Relaxed structures: TiW3N4

Films of TiW3N4 with (100) faces were cut to different thicknesses. Each has the bulk's composition, and bare surfaces. Indices refer to the conventional cell of the ordered crystal (Imm2). On the hexagonal axes of the simpler crystal in which Ti and W aren't told apart, (100) is of the type {11-20}. The in-plane lattice was held at the bulk's, and all atoms relaxed.

TiW3N4 (Imm2), relaxed in r2SCAN+D3(BJ):
{"group": "Imm2", "cell": {"a": 2.849, "b": 11.262, "c": 4.934}, "sites": [["N", "4d", 0, 0.1261, 0.6659], ["N", "4d", 0, 0.3757, 0.6679], ["Ti", "2b", 0, 0.5, 0.9992], ["W", "2a", 0, 0, 0.0006], ["W", "4d", 0, 0.2517, 0.9996]]}

The (100) surface of TiW3N4 (Imm2), 4.3 Å film, relaxed in r2SCAN:
24
Lattice="4.951 0 0 0 11.2864 0 0 0 15.846" pbc="T T F"
Ti 2.443 0 6.563
N 0.931 1.41 6.595
N 0.848 4.19 6.576
W 2.27 5.643 6.642
N 0.848 7.097 6.576
N 0.931 9.877 6.595
W 2.368 2.839 6.659
W 2.368 8.447 6.659
W 0.184 0 7.923
N 3.397 1.349 7.923
W 4.925 2.839 7.923
N 3.333 4.284 7.923
Ti 0.001 5.643 7.923
N 3.333 7.003 7.923
W 4.925 8.448 7.923
N 3.397 9.938 7.923
W 2.368 2.839 9.187
W 2.27 5.643 9.204
W 2.368 8.447 9.187
Ti 2.443 0 9.283
N 0.931 1.41 9.251
N 0.848 4.19 9.27
N 0.848 7.097 9.27
N 0.931 9.877 9.251

The (100) surface of TiW3N4 (Imm2), 4.3 Å film, relaxed in PBEsol:
24
Lattice="4.9284 0 0 0 11.2367 0 0 0 15.846" pbc="T T F"
Ti 2.433 0 6.57
N 0.926 1.404 6.602
N 0.851 4.172 6.585
W 2.27 5.618 6.647
N 0.851 7.064 6.585
N 0.926 9.832 6.602
W 2.357 2.823 6.653
W 2.357 8.414 6.653
W 0.169 0 7.923
N 3.363 1.353 7.923
W 4.906 2.823 7.923
N 3.317 4.252 7.923
Ti 0 5.618 7.923
N 3.317 6.984 7.923
W 4.906 8.413 7.923
N 3.363 9.884 7.923
N 0.926 1.404 9.244
W 2.357 2.823 9.193
W 2.27 5.618 9.199
W 2.357 8.414 9.193
N 0.926 9.832 9.244
Ti 2.433 0 9.276
N 0.851 4.172 9.261
N 0.851 7.064 9.261

The (100) surface of TiW3N4 (Imm2), 4.3 Å film, relaxed in r2SCAN+D3(BJ):
24
Lattice="4.9344 0 0 0 11.2685 0 0 0 15.846" pbc="T T F"
Ti 2.437 0 6.559
N 0.926 1.408 6.592
N 0.844 4.184 6.574
W 2.266 5.634 6.639
N 0.844 7.085 6.574
N 0.926 9.861 6.592
W 2.363 2.835 6.653
W 2.363 8.434 6.653
W 0.182 0 7.923
N 3.382 1.35 7.923
W 4.909 2.833 7.923
N 3.32 4.275 7.923
Ti 0.001 5.634 7.923
N 3.32 6.994 7.923
W 4.909 8.435 7.923
N 3.382 9.919 7.923
W 2.363 2.835 9.193
W 2.266 5.634 9.207
W 2.363 8.434 9.193
Ti 2.437 0 9.287
N 0.926 1.408 9.254
N 0.844 4.184 9.272
N 0.844 7.085 9.272
N 0.926 9.861 9.254

The (100) surface of TiW3N4 (Imm2), 5.7 Å film, relaxed in r2SCAN:
32
Lattice="4.951 0 0 0 11.2864 0 0 0 17.2691" pbc="T T F"
Ti 2.354 0 6.546
N 0.908 1.437 6.574
N 0.919 4.229 6.612
N 0.919 7.057 6.612
N 0.908 9.85 6.574
W 2.371 2.854 6.653
W 2.363 5.643 6.67
W 2.371 8.432 6.653
W 0.036 0 7.835
W 4.932 2.84 7.845
W 4.932 8.446 7.845
N 3.316 1.417 7.875
N 3.328 4.249 7.929
Ti 0.008 5.643 7.921
N 3.328 7.037 7.929
N 3.316 9.87 7.875
Ti 2.483 0 9.348
N 0.852 1.394 9.34
N 0.852 9.893 9.34
W 2.457 2.803 9.424
N 0.84 4.226 9.394
W 2.511 5.643 9.434
N 0.84 7.06 9.394
W 2.457 8.483 9.424
W 4.838 0 10.599
W 4.846 2.789 10.616
W 4.846 8.497 10.616
N 3.395 1.414 10.657
N 3.383 4.207 10.695
Ti 4.83 5.643 10.723
N 3.383 7.08 10.695
N 3.395 9.872 10.657

The (100) surface of TiW3N4 (Imm2), 5.7 Å film, relaxed in PBEsol:
32
Lattice="4.9284 0 0 0 11.2367 0 0 0 17.2691" pbc="T T F"
Ti 2.367 0 6.56
N 0.907 1.419 6.599
N 0.911 4.205 6.607
N 0.911 7.031 6.607
N 0.907 9.817 6.599
W 2.362 2.825 6.664
W 2.343 5.618 6.678
W 2.362 8.411 6.664
W 0.032 0 7.847
N 3.296 1.407 7.898
W 4.912 2.829 7.854
N 3.31 4.231 7.927
Ti 0.005 5.618 7.906
N 3.31 7.006 7.927
W 4.912 8.407 7.854
N 3.296 9.83 7.898
N 0.846 1.388 9.342
N 0.846 9.849 9.342
Ti 2.469 0 9.363
W 2.448 2.789 9.415
N 0.832 4.212 9.371
W 2.497 5.618 9.422
N 0.832 7.025 9.371
W 2.448 8.448 9.415
W 4.807 0 10.591
W 4.826 2.793 10.605
W 4.826 8.444 10.605
N 3.375 1.413 10.662
N 3.371 4.199 10.67
Ti 4.831 5.618 10.709
N 3.371 7.038 10.67
N 3.375 9.824 10.662

The (100) surface of TiW3N4 (Imm2), 5.7 Å film, relaxed in r2SCAN+D3(BJ):
32
Lattice="4.9344 0 0 0 11.2685 0 0 0 17.2691" pbc="T T F"
Ti 2.35 0 6.544
N 0.902 1.433 6.573
W 2.366 2.848 6.65
N 0.914 4.223 6.609
N 0.914 7.046 6.609
W 2.366 8.42 6.65
N 0.902 9.835 6.573
W 2.357 5.634 6.666
W 0.035 0 7.837
W 4.917 2.836 7.847
W 4.917 8.433 7.847
N 3.303 1.415 7.878
N 3.315 4.242 7.931
Ti 0.008 5.634 7.921
N 3.315 7.026 7.931
N 3.303 9.854 7.878
Ti 2.475 0 9.348
N 0.848 1.392 9.338
N 0.848 9.877 9.338
W 2.45 2.798 9.423
N 0.836 4.22 9.391
W 2.503 5.634 9.432
N 0.836 7.049 9.391
W 2.45 8.47 9.423
W 4.824 0 10.603
W 4.833 2.786 10.619
W 4.833 8.483 10.619
N 3.381 1.412 10.66
N 3.37 4.201 10.696
Ti 4.818 5.634 10.725
N 3.37 7.068 10.696
N 3.381 9.857 10.66

The (100) surface of TiW3N4 (Imm2), 7.1 Å film, relaxed in r2SCAN:
40
Lattice="4.951 0 0 0 11.2864 0 0 0 18.6921" pbc="T T F"
Ti 2.39 0 6.571
N 0.908 1.432 6.604
W 2.365 2.842 6.619
N 0.905 4.208 6.587
W 2.341 5.643 6.618
N 0.905 7.078 6.587
W 2.365 8.444 6.619
N 0.908 9.854 6.604
W 0.061 0 7.872
N 3.326 1.434 7.912
W 4.931 2.838 7.867
N 3.321 4.236 7.918
Ti 4.931 5.643 7.864
N 3.321 7.05 7.918
W 4.931 8.449 7.867
N 3.326 9.852 7.912
Ti 2.502 0 9.346
N 0.831 1.419 9.346
W 2.496 2.805 9.346
N 0.815 4.199 9.346
W 2.467 5.643 9.346
N 0.815 7.088 9.346
W 2.496 8.481 9.346
N 0.831 9.867 9.346
W 0.061 0 10.82
N 3.326 1.434 10.781
W 4.931 2.838 10.825
N 3.321 4.236 10.774
Ti 4.931 5.643 10.828
N 3.321 7.05 10.774
W 4.931 8.449 10.825
N 3.326 9.852 10.781
Ti 2.39 0 12.121
N 0.908 1.432 12.088
W 2.365 2.842 12.073
N 0.905 4.208 12.105
W 2.341 5.643 12.074
N 0.905 7.078 12.105
W 2.365 8.444 12.073
N 0.908 9.854 12.088

The (100) surface of TiW3N4 (Imm2), 7.1 Å film, relaxed in PBEsol:
40
Lattice="4.9284 0 0 0 11.2367 0 0 0 18.6921" pbc="T T F"
Ti 2.391 0 6.582
N 0.908 1.42 6.62
W 2.359 2.82 6.632
N 0.895 4.19 6.599
W 2.323 5.618 6.634
N 0.895 7.046 6.599
W 2.359 8.417 6.632
N 0.908 9.817 6.62
W 0.059 0 7.877
N 3.309 1.419 7.922
W 4.912 2.826 7.876
N 3.304 4.219 7.923
Ti 4.91 5.618 7.873
N 3.304 7.017 7.923
W 4.912 8.411 7.876
N 3.309 9.818 7.922
Ti 2.489 0 9.346
N 0.825 1.408 9.346
W 2.481 2.789 9.346
N 0.807 4.185 9.346
W 2.45 5.618 9.346
N 0.807 7.052 9.346
W 2.481 8.448 9.346
N 0.825 9.829 9.346
W 0.059 0 10.815
N 3.309 1.419 10.77
W 4.912 2.826 10.816
N 3.304 4.219 10.769
Ti 4.91 5.618 10.819
N 3.304 7.017 10.769
W 4.912 8.411 10.816
N 3.309 9.818 10.77
Ti 2.391 0 12.11
N 0.908 1.42 12.072
W 2.359 2.82 12.06
N 0.895 4.19 12.093
W 2.323 5.618 12.058
N 0.895 7.046 12.093
W 2.359 8.417 12.06
N 0.908 9.817 12.072

The (100) surface of TiW3N4 (Imm2), 7.1 Å film, relaxed in r2SCAN+D3(BJ):
40
Lattice="4.9344 0 0 0 11.2685 0 0 0 18.6921" pbc="T T F"
Ti 2.382 0 6.573
N 0.902 1.43 6.603
W 2.36 2.839 6.618
N 0.9 4.204 6.589
W 2.339 5.634 6.617
N 0.9 7.065 6.589
W 2.36 8.43 6.618
N 0.902 9.838 6.603
W 0.058 0 7.874
N 3.313 1.43 7.914
W 4.915 2.833 7.87
N 3.31 4.23 7.921
Ti 4.917 5.634 7.869
N 3.31 7.039 7.921
W 4.915 8.435 7.87
N 3.313 9.838 7.914
Ti 2.492 0 9.346
N 0.828 1.417 9.346
W 2.487 2.801 9.346
N 0.812 4.195 9.346
W 2.459 5.634 9.346
N 0.812 7.074 9.346
W 2.487 8.467 9.346
N 0.828 9.851 9.346
W 0.058 0 10.818
N 3.313 1.43 10.778
W 4.915 2.833 10.822
N 3.31 4.23 10.771
Ti 4.917 5.634 10.823
N 3.31 7.039 10.771
W 4.915 8.435 10.822
N 3.313 9.838 10.778
Ti 2.382 0 12.119
N 0.902 1.43 12.089
W 2.36 2.839 12.074
N 0.9 4.204 12.103
W 2.339 5.634 12.075
N 0.9 7.065 12.103
W 2.36 8.43 12.074
N 0.902 9.838 12.089
